Relaxed structures: Ba2AgGa4Ge3

In Ba2AgGa4Ge3, one Ga atom in 12 (site 1 of 3) was replaced by Li, Zn or Tl. All runs used one cell of 30 atoms, in which the atoms and the lattice relaxed.

Ba2AgGa4Ge3 (C222), relaxed in r2SCAN:
{"group": "C222", "cell": {"a": 6.628, "b": 6.645, "c": 10.434}, "sites": [["Ag", "2a", 0, 0, 0], ["Ba", "4k", 0.25, 0.25, 0.2501], ["Ga", "2c", 0, 0.5, 0.5], ["Ga", "2d", 0, 0, 0.5], ["Ga", "4k", 0.25, 0.25, 0.8751], ["Ge", "2b", 0, 0.5, 0], ["Ge", "4k", 0.25, 0.25, 0.6237]]}

Ba2AgGa4Ge3 (C222), relaxed in PBEsol:
{"group": "C222", "cell": {"a": 6.56, "b": 6.581, "c": 10.312}, "sites": [["Ag", "2a", 0, 0, 0], ["Ba", "4k", 0.25, 0.25, 0.2506], ["Ga", "2c", 0, 0.5, 0.5], ["Ga", "2d", 0, 0, 0.5], ["Ga", "4k", 0.25, 0.25, 0.8754], ["Ge", "2b", 0, 0.5, 0], ["Ge", "4k", 0.25, 0.25, 0.6244]]}

Ba2AgGa4Ge3 (C222), relaxed in r2SCAN+D3(BJ):
{"group": "C222", "cell": {"a": 6.583, "b": 6.603, "c": 10.355}, "sites": [["Ag", "2a", 0, 0, 0], ["Ba", "4k", 0.25, 0.25, 0.2503], ["Ga", "2c", 0, 0.5, 0.5], ["Ga", "2d", 0, 0, 0.5], ["Ga", "4k", 0.25, 0.25, 0.8747], ["Ge", "2b", 0, 0.5, 0], ["Ge", "4k", 0.25, 0.25, 0.6238]]}

Ba2AgGa4Ge3 (C222), relaxed in HSE06:
{"group": "C222", "cell": {"a": 6.621, "b": 6.653, "c": 10.496}, "sites": [["Ag", "2a", 0, 0, 0], ["Ba", "4k", 0.25, 0.25, 0.2503], ["Ga", "2c", 0, 0.5, 0.5], ["Ga", "2d", 0, 0, 0.5], ["Ga", "4k", 0.25, 0.25, 0.8741], ["Ge", "2b", 0, 0.5, 0], ["Ge", "4k", 0.25, 0.25, 0.6243]]}

Ba2AgGa4Ge3 (C222), relaxed in HISS:
{"group": "C222", "cell": {"a": 6.595, "b": 6.617, "c": 10.444}, "sites": [["Ag", "2a", 0, 0, 0], ["Ba", "4k", 0.25, 0.25, 0.2503], ["Ga", "2c", 0, 0.5, 0.5], ["Ga", "2d", 0, 0, 0.5], ["Ga", "4k", 0.25, 0.25, 0.8732], ["Ge", "2b", 0, 0.5, 0], ["Ge", "4k", 0.25, 0.25, 0.6241]]}

Li substituting for Ga (site 1 of 3) in Ba2AgGa4Ge3 (C222), 1 in 12, relaxed in r2SCAN:
{"group": "C222", "cell": {"a": 6.567, "b": 19.758, "c": 10.545}, "sites": [["Ag", "2a", 0, 0, 0], ["Ag", "4g", 0, 0.3319, 0], ["Ba", "4k", 0.25, 0.25, 0.7439], ["Ba", "8l", 0.2464, 0.4167, 0.2491], ["Ga", "2d", 0, 0, 0.5], ["Ga", "4h", 0, 0.1654, 0.5], ["Ga", "4h", 0, 0.3398, 0.5], ["Ga", "4k", 0.25, 0.25, 0.1286], ["Ga", "8l", 0.2459, 0.0851, 0.8749], ["Ge", "2b", 0, 0.5, 0], ["Ge", "4g", 0, 0.1686, 0], ["Ge", "4k", 0.25, 0.25, 0.3782], ["Ge", "8l", 0.2409, 0.0828, 0.6285], ["Li", "2c", 0, 0.5, 0.5]]}

Li substituting for Ga (site 1 of 3) in Ba2AgGa4Ge3 (C222), 1 in 12, relaxed in PBEsol:
{"group": "C222", "cell": {"a": 6.491, "b": 19.535, "c": 10.446}, "sites": [["Ag", "2a", 0, 0, 0], ["Ag", "4g", 0, 0.3317, 0], ["Ba", "4k", 0.25, 0.25, 0.7431], ["Ba", "8l", 0.2469, 0.4166, 0.2495], ["Ga", "2d", 0, 0, 0.5], ["Ga", "4h", 0, 0.1649, 0.5], ["Ga", "4h", 0, 0.3393, 0.5], ["Ga", "4k", 0.25, 0.25, 0.1292], ["Ga", "8l", 0.2466, 0.085, 0.8754], ["Ge", "2b", 0, 0.5, 0], ["Ge", "4g", 0, 0.1689, 0], ["Ge", "4k", 0.25, 0.25, 0.3776], ["Ge", "8l", 0.2432, 0.0823, 0.6296], ["Li", "2c", 0, 0.5, 0.5]]}

Li substituting for Ga (site 1 of 3) in Ba2AgGa4Ge3 (C222), 1 in 12, relaxed in r2SCAN+D3(BJ):
{"group": "C222", "cell": {"a": 6.521, "b": 19.617, "c": 10.473}, "sites": [["Ag", "2a", 0, 0, 0], ["Ag", "4g", 0, 0.3319, 0], ["Ba", "4k", 0.25, 0.25, 0.7437], ["Ba", "8l", 0.2464, 0.4167, 0.2493], ["Ga", "2d", 0, 0, 0.5], ["Ga", "4h", 0, 0.1653, 0.5], ["Ga", "4h", 0, 0.3397, 0.5], ["Ga", "4k", 0.25, 0.25, 0.1293], ["Ga", "8l", 0.2461, 0.0851, 0.8744], ["Ge", "2b", 0, 0.5, 0], ["Ge", "4g", 0, 0.1687, 0], ["Ge", "4k", 0.25, 0.25, 0.3781], ["Ge", "8l", 0.2418, 0.0826, 0.6285], ["Li", "2c", 0, 0.5, 0.5]]}

Li substituting for Ga (site 1 of 3) in Ba2AgGa4Ge3 (C222), 1 in 12, relaxed in HSE06:
{"group": "C222", "cell": {"a": 6.561, "b": 19.762, "c": 10.605}, "sites": [["Ag", "2a", 0, 0, 0], ["Ag", "4g", 0, 0.3321, 0], ["Ba", "4k", 0.25, 0.25, 0.7439], ["Ba", "8l", 0.2463, 0.4167, 0.2497], ["Ga", "2d", 0, 0, 0.5], ["Ga", "4h", 0, 0.1655, 0.5], ["Ga", "4h", 0, 0.3393, 0.5], ["Ga", "4k", 0.25, 0.25, 0.1294], ["Ga", "8l", 0.2458, 0.0849, 0.8737], ["Ge", "2b", 0, 0.5, 0], ["Ge", "4g", 0, 0.1682, 0], ["Ge", "4k", 0.25, 0.25, 0.3774], ["Ge", "8l", 0.2412, 0.0827, 0.6288], ["Li", "2c", 0, 0.5, 0.5]]}

Li substituting for Ga (site 1 of 3) in Ba2AgGa4Ge3 (C222), 1 in 12, relaxed in HISS:
{"group": "C222", "cell": {"a": 6.537, "b": 19.677, "c": 10.544}, "sites": [["Ag", "2a", 0, 0, 0], ["Ag", "4g", 0, 0.3319, 0], ["Ba", "4k", 0.25, 0.25, 0.7437], ["Ba", "8l", 0.246, 0.4167, 0.2493], ["Ga", "2d", 0, 0, 0.5], ["Ga", "4h", 0, 0.1657, 0.5], ["Ga", "4h", 0, 0.3398, 0.5], ["Ga", "4k", 0.25, 0.25, 0.1307], ["Ga", "8l", 0.2453, 0.0852, 0.873], ["Ge", "2b", 0, 0.5, 0], ["Ge", "4g", 0, 0.1686, 0], ["Ge", "4k", 0.25, 0.25, 0.3782], ["Ge", "8l", 0.2396, 0.0831, 0.6285], ["Li", "2c", 0, 0.5, 0.5]]}

Zn substituting for Ga (site 1 of 3) in Ba2AgGa4Ge3 (C222), 1 in 12, relaxed in r2SCAN:
{"group": "C222", "cell": {"a": 6.594, "b": 19.881, "c": 10.458}, "sites": [["Ag", "2a", 0, 0, 0], ["Ag", "4g", 0, 0.3331, 0], ["Ba", "4k", 0.25, 0.25, 0.7472], ["Ba", "8l", 0.2488, 0.4171, 0.2518], ["Ga", "2d", 0, 0, 0.5], ["Ga", "4h", 0, 0.1652, 0.5], ["Ga", "4h", 0, 0.3344, 0.5], ["Ga", "4k", 0.25, 0.25, 0.126], ["Ga", "8l", 0.249, 0.0837, 0.8746], ["Ge", "2b", 0, 0.5, 0], ["Ge", "4g", 0, 0.167, 0], ["Ge", "4k", 0.25, 0.25, 0.3769], ["Ge", "8l", 0.2478, 0.4178, 0.625], ["Zn", "2c", 0, 0.5, 0.5]]}

Zn substituting for Ga (site 1 of 3) in Ba2AgGa4Ge3 (C222), 1 in 12, relaxed in PBEsol:
{"group": "C222", "cell": {"a": 6.523, "b": 19.677, "c": 10.344}, "sites": [["Ag", "2a", 0, 0, 0], ["Ag", "4g", 0, 0.333, 0], ["Ba", "4k", 0.25, 0.25, 0.7465], ["Ba", "8l", 0.2491, 0.4171, 0.2522], ["Ga", "2d", 0, 0, 0.5], ["Ga", "4h", 0, 0.165, 0.5], ["Ga", "4h", 0, 0.3343, 0.5], ["Ga", "4k", 0.25, 0.25, 0.126], ["Ga", "8l", 0.2493, 0.0837, 0.875], ["Ge", "2b", 0, 0.5, 0], ["Ge", "4g", 0, 0.1672, 0], ["Ge", "4k", 0.25, 0.25, 0.3762], ["Ge", "8l", 0.2469, 0.4181, 0.6258], ["Zn", "2c", 0, 0.5, 0.5]]}

Zn substituting for Ga (site 1 of 3) in Ba2AgGa4Ge3 (C222), 1 in 12, relaxed in r2SCAN+D3(BJ):
{"group": "C222", "cell": {"a": 6.547, "b": 19.752, "c": 10.383}, "sites": [["Ag", "2a", 0, 0, 0], ["Ag", "4g", 0, 0.333, 0], ["Ba", "4k", 0.25, 0.25, 0.747], ["Ba", "8l", 0.249, 0.4171, 0.2518], ["Ga", "2d", 0, 0, 0.5], ["Ga", "4h", 0, 0.1651, 0.5], ["Ga", "4h", 0, 0.3346, 0.5], ["Ga", "4k", 0.25, 0.25, 0.1268], ["Ga", "8l", 0.2491, 0.0838, 0.8743], ["Ge", "2b", 0, 0.5, 0], ["Ge", "4g", 0, 0.1672, 0], ["Ge", "4k", 0.25, 0.25, 0.3771], ["Ge", "8l", 0.2478, 0.4179, 0.6253], ["Zn", "2c", 0, 0.5, 0.5]]}

Zn substituting for Ga (site 1 of 3) in Ba2AgGa4Ge3 (C222), 1 in 12, relaxed in HSE06:
{"group": "C222", "cell": {"a": 6.59, "b": 19.889, "c": 10.528}, "sites": [["Ag", "2a", 0, 0, 0], ["Ag", "4g", 0, 0.333, 0], ["Ba", "4k", 0.25, 0.25, 0.747], ["Ba", "8l", 0.2487, 0.4171, 0.2519], ["Ga", "2d", 0, 0, 0.5], ["Ga", "4h", 0, 0.1653, 0.5], ["Ga", "4h", 0, 0.3344, 0.5], ["Ga", "4k", 0.25, 0.25, 0.1271], ["Ga", "8l", 0.2489, 0.0838, 0.8737], ["Ge", "2b", 0, 0.5, 0], ["Ge", "4g", 0, 0.167, 0], ["Ge", "4k", 0.25, 0.25, 0.3762], ["Ge", "8l", 0.2486, 0.4176, 0.626], ["Zn", "2c", 0, 0.5, 0.5]]}

Zn substituting for Ga (site 1 of 3) in Ba2AgGa4Ge3 (C222), 1 in 12, relaxed in HISS:
{"group": "C222", "cell": {"a": 6.56, "b": 19.797, "c": 10.474}, "sites": [["Ag", "2a", 0, 0, 0], ["Ag", "4g", 0, 0.333, 0], ["Ba", "4k", 0.25, 0.25, 0.7469], ["Ba", "8l", 0.2487, 0.4171, 0.2519], ["Ga", "2d", 0, 0, 0.5], ["Ga", "4h", 0, 0.1654, 0.5], ["Ga", "4h", 0, 0.3346, 0.5], ["Ga", "4k", 0.25, 0.25, 0.1282], ["Ga", "8l", 0.2487, 0.0838, 0.8728], ["Ge", "2b", 0, 0.5, 0], ["Ge", "4g", 0, 0.1671, 0], ["Ge", "4k", 0.25, 0.25, 0.3768], ["Ge", "8l", 0.2491, 0.4175, 0.6258], ["Zn", "2c", 0, 0.5, 0.5]]}

Tl substituting for Ga (site 1 of 3) in Ba2AgGa4Ge3 (C222), 1 in 12, relaxed in r2SCAN:
{"group": "C222", "cell": {"a": 6.687, "b": 20.105, "c": 10.456}, "sites": [["Ag", "2a", 0, 0, 0], ["Ag", "4g", 0, 0.3327, 0], ["Ba", "4k", 0.25, 0.25, 0.7523], ["Ba", "8l", 0.2478, 0.4158, 0.2465], ["Ga", "2d", 0, 0, 0.5], ["Ga", "4h", 0, 0.17, 0.5], ["Ga", "4h", 0, 0.3333, 0.5], ["Ga", "4k", 0.25, 0.25, 0.1244], ["Ga", "8l", 0.2469, 0.0841, 0.878], ["Ge", "2b", 0, 0.5, 0], ["Ge", "4g", 0, 0.1676, 0], ["Ge", "4k", 0.25, 0.25, 0.3751], ["Ge", "8l", 0.231, 0.0885, 0.6294], ["Tl", "2c", 0, 0.5, 0.5]]}

Tl substituting for Ga (site 1 of 3) in Ba2AgGa4Ge3 (C222), 1 in 12, relaxed in PBEsol:
{"group": "C222", "cell": {"a": 6.617, "b": 19.882, "c": 10.347}, "sites": [["Ag", "2a", 0, 0, 0], ["Ag", "4g", 0, 0.3326, 0], ["Ba", "4k", 0.25, 0.25, 0.7516], ["Ba", "8l", 0.2485, 0.4158, 0.2467], ["Ga", "2d", 0, 0, 0.5], ["Ga", "4h", 0, 0.17, 0.5], ["Ga", "4h", 0, 0.3336, 0.5], ["Ga", "4k", 0.25, 0.25, 0.1243], ["Ga", "8l", 0.2481, 0.084, 0.8787], ["Ge", "2b", 0, 0.5, 0], ["Ge", "4g", 0, 0.1677, 0], ["Ge", "4k", 0.25, 0.25, 0.3743], ["Ge", "8l", 0.2319, 0.0883, 0.6303], ["Tl", "2c", 0, 0.5, 0.5]]}

Tl substituting for Ga (site 1 of 3) in Ba2AgGa4Ge3 (C222), 1 in 12, relaxed in r2SCAN+D3(BJ):
{"group": "C222", "cell": {"a": 6.643, "b": 19.969, "c": 10.382}, "sites": [["Ag", "2a", 0, 0, 0], ["Ag", "4g", 0, 0.3327, 0], ["Ba", "4k", 0.25, 0.25, 0.7521], ["Ba", "8l", 0.2476, 0.4159, 0.2467], ["Ga", "2d", 0, 0, 0.5], ["Ga", "4h", 0, 0.17, 0.5], ["Ga", "4h", 0, 0.3334, 0.5], ["Ga", "4k", 0.25, 0.25, 0.1249], ["Ga", "8l", 0.2473, 0.0841, 0.8778], ["Ge", "2b", 0, 0.5, 0], ["Ge", "4g", 0, 0.1675, 0], ["Ge", "4k", 0.25, 0.25, 0.375], ["Ge", "8l", 0.2313, 0.0885, 0.6296], ["Tl", "2c", 0, 0.5, 0.5]]}

Tl substituting for Ga (site 1 of 3) in Ba2AgGa4Ge3 (C222), 1 in 12, relaxed in HSE06:
{"group": "C222", "cell": {"a": 6.676, "b": 20.106, "c": 10.533}, "sites": [["Ag", "2a", 0, 0, 0], ["Ag", "4g", 0, 0.3327, 0], ["Ba", "4k", 0.25, 0.25, 0.752], ["Ba", "8l", 0.2481, 0.4158, 0.2464], ["Ga", "2d", 0, 0, 0.5], ["Ga", "4h", 0, 0.17, 0.5], ["Ga", "4h", 0, 0.3335, 0.5], ["Ga", "4k", 0.25, 0.25, 0.1254], ["Ga", "8l", 0.2473, 0.084, 0.8769], ["Ge", "2b", 0, 0.5, 0], ["Ge", "4g", 0, 0.1674, 0], ["Ge", "4k", 0.25, 0.25, 0.3743], ["Ge", "8l", 0.2314, 0.0883, 0.6297], ["Tl", "2c", 0, 0.5, 0.5]]}

Tl substituting for Ga (site 1 of 3) in Ba2AgGa4Ge3 (C222), 1 in 12, relaxed in HISS:
{"group": "C222", "cell": {"a": 6.65, "b": 20.01, "c": 10.473}, "sites": [["Ag", "2a", 0, 0, 0], ["Ag", "4g", 0, 0.3326, 0], ["Ba", "4k", 0.25, 0.25, 0.7518], ["Ba", "8l", 0.2478, 0.4158, 0.2464], ["Ga", "2d", 0, 0, 0.5], ["Ga", "4h", 0, 0.17, 0.5], ["Ga", "4h", 0, 0.3336, 0.5], ["Ga", "4k", 0.25, 0.25, 0.1266], ["Ga", "8l", 0.247, 0.0842, 0.876], ["Ge", "2b", 0, 0.5, 0], ["Ge", "4g", 0, 0.1675, 0], ["Ge", "4k", 0.25, 0.25, 0.375], ["Ge", "8l", 0.2314, 0.0883, 0.6292], ["Tl", "2c", 0, 0.5, 0.5]]}
